Relaxed structures: Zr4SnSe10

Sheets with different numbers of (001) layers were taken from layered Zr4SnSe10, stacked as in the bulk. Indices refer to the conventional cell of the ordered crystal (C2/m). On the hexagonal axes of the simpler crystal in which Zr and Sn aren't told apart, (001) is of the type {0001}. Each sheet stands free in vacuum, and its atoms and in-plane lattice relaxed.

Zr4SnSe10 (C2/m), relaxed in rVV10 (our DFT code):
{"group": "C2/m", "cell": {"a": 33.506, "b": 3.839, "c": 6.158, "beta": 90.93}, "sites": [["Se", "4i", 0.0372, 0.5, 0.2485], ["Se", "4i", 0.0676, 0, 0.72], ["Se", "4i", 0.1337, 0, 0.2389], ["Se", "4i", 0.169, 0.5, 0.7278], ["Se", "4i", 0.2331, 0.5, 0.2567], ["Sn", "2a", 0, 0, 0], ["Zr", "4i", 0.1024, 0.5, 0.9662], ["Zr", "4i", 0.2004, 0, 0.9969]]}

A sheet of Zr4SnSe10 (C2/m), 1 layer, relaxed in HSE06+D3 (VASP):
15
Lattice="16.5675 -0.0069 0 -0.4309 3.7611 0 0 0 16.4452" pbc="T T F"
Se 10.793 1.237 6.52
Se 13.987 3.508 6.472
Se 7.347 2.747 6.684
Se 0.974 2.017 6.765
Se 4.306 0.493 6.86
Zr 13.027 1.493 7.928
Sn 0 0 8.223
Zr 9.59 3.004 8.167
Zr 6.546 0.75 8.278
Zr 3.11 2.262 8.517
Se 11.831 3.261 9.585
Se 15.163 1.737 9.68
Se 8.789 1.007 9.761
Se 5.343 2.517 9.925
Se 2.15 0.246 9.973

A sheet of Zr4SnSe10 (C2/m), 1 layer, relaxed in rVV10 (our DFT code):
15
Lattice="16.7995 -0.0065 0 -0.4369 3.8126 0 0 0 16.4452" pbc="T T F"
Se 14.169 3.555 6.389
Se 10.91 1.25 6.464
Se 7.438 2.784 6.661
Se 1.052 2.052 6.752
Se 4.357 0.499 6.881
Zr 13.188 1.511 7.843
Sn 0 0 8.223
Zr 9.723 3.045 8.165
Zr 6.639 0.761 8.28
Zr 3.175 2.295 8.603
Se 12.005 3.307 9.564
Se 15.31 1.754 9.693
Se 8.925 1.023 9.784
Se 5.453 2.556 9.981
Se 2.194 0.251 10.056

A sheet of Zr4SnSe10 (C2/m), 1 layer, relaxed in r2SCAN+D3(BJ) (our DFT code):
15
Lattice="16.6228 -0.006 0 -0.4322 3.7718 0 0 0 16.4452" pbc="T T F"
Se 10.836 1.242 6.524
Se 14.035 3.519 6.476
Se 7.375 2.756 6.683
Se 0.977 2.023 6.754
Se 4.323 0.495 6.852
Zr 13.073 1.498 7.935
Sn 0 0 8.223
Zr 9.624 3.013 8.171
Zr 6.567 0.752 8.275
Zr 3.118 2.268 8.511
Se 11.868 3.271 9.593
Se 15.213 1.743 9.691
Se 8.816 1.01 9.762
Se 5.355 2.524 9.921
Se 2.156 0.247 9.969

A sheet of Zr4SnSe10 (C2/m), 2 layers, relaxed in HSE06+D3 (VASP):
30
Lattice="16.5608 -0.0063 0 -0.4306 3.7583 0 0 0 22.6006" pbc="T T F"
Se 13.957 3.503 6.391
Se 10.801 1.238 6.45
Se 0.964 2.014 6.629
Se 7.366 2.748 6.577
Se 4.321 0.495 6.714
Zr 13.024 1.492 7.877
Zr 9.587 3.002 8.089
Sn 16.125 3.751 8.092
Zr 6.545 0.75 8.158
Zr 3.113 2.26 8.365
Se 11.82 3.258 9.525
Se 15.19 1.74 9.579
Se 8.768 1.005 9.67
Se 2.166 0.248 9.824
Se 5.33 2.515 9.794
Se 10.899 1.249 12.807
Se 14.063 3.515 12.776
Se 7.46 2.759 12.931
Se 1.039 2.023 13.021
Se 4.408 0.505 13.076
Zr 13.116 1.503 14.236
Zr 9.684 3.013 14.442
Sn 0.103 0.012 14.509
Zr 6.641 0.761 14.512
Zr 3.205 2.271 14.724
Se 11.908 3.268 15.887
Se 8.862 1.015 16.024
Se 15.265 1.749 15.972
Se 2.271 0.26 16.21
Se 5.427 2.526 16.15

A sheet of Zr4SnSe10 (C2/m), 2 layers, relaxed in rVV10 (our DFT code):
30
Lattice="16.824 -0.0038 0 -0.4369 3.813 0 0 0 22.6006" pbc="T T F"
Se 14.141 3.552 6.428
Se 10.956 1.255 6.499
Se 7.483 2.789 6.623
Se 1.029 2.049 6.682
Se 4.386 0.502 6.783
Zr 13.203 1.513 7.939
Zr 6.645 0.761 8.223
Zr 9.729 3.046 8.172
Sn 16.367 3.807 8.158
Zr 3.183 2.296 8.492
Se 11.993 3.306 9.632
Se 15.395 1.764 9.699
Se 8.902 1.02 9.775
Se 5.442 2.555 9.907
Se 2.233 0.256 9.966
Se 14.254 3.565 12.635
Se 11.045 1.266 12.693
Se 7.585 2.801 12.825
Se 1.092 2.057 12.901
Se 4.494 0.515 12.969
Zr 13.304 1.524 14.108
Sn 0.12 0.014 14.443
Zr 6.758 0.774 14.429
Zr 9.842 3.059 14.378
Zr 3.284 2.308 14.661
Se 12.101 3.318 15.818
Se 15.458 1.771 15.919
Se 9.004 1.032 15.978
Se 5.531 2.565 16.101
Se 2.346 0.269 16.172

A sheet of Zr4SnSe10 (C2/m), 2 layers, relaxed in r2SCAN+D3(BJ) (our DFT code):
30
Lattice="16.6167 -0.0052 0 -0.4318 3.7688 0 0 0 22.6006" pbc="T T F"
Se 10.852 1.243 6.542
Se 13.998 3.513 6.481
Se 7.404 2.758 6.649
Se 0.966 2.02 6.683
Se 4.345 0.498 6.768
Zr 13.074 1.498 7.982
Zr 6.568 0.753 8.225
Zr 9.623 3.012 8.175
Sn 16.181 3.763 8.159
Zr 3.125 2.267 8.416
Se 11.857 3.268 9.627
Se 15.255 1.748 9.67
Se 8.791 1.007 9.751
Se 2.182 0.25 9.884
Se 5.341 2.521 9.857
Se 10.943 1.254 12.744
Se 14.102 3.525 12.717
Se 7.492 2.768 12.85
Se 1.028 2.027 12.931
Se 4.427 0.507 12.974
Zr 13.159 1.508 14.184
Sn 0.102 0.012 14.442
Zr 6.66 0.763 14.425
Zr 9.715 3.022 14.376
Zr 3.209 2.277 14.619
Se 11.938 3.277 15.833
Se 15.317 1.755 15.918
Se 8.879 1.017 15.951
Se 2.285 0.262 16.12
Se 5.431 2.531 16.058
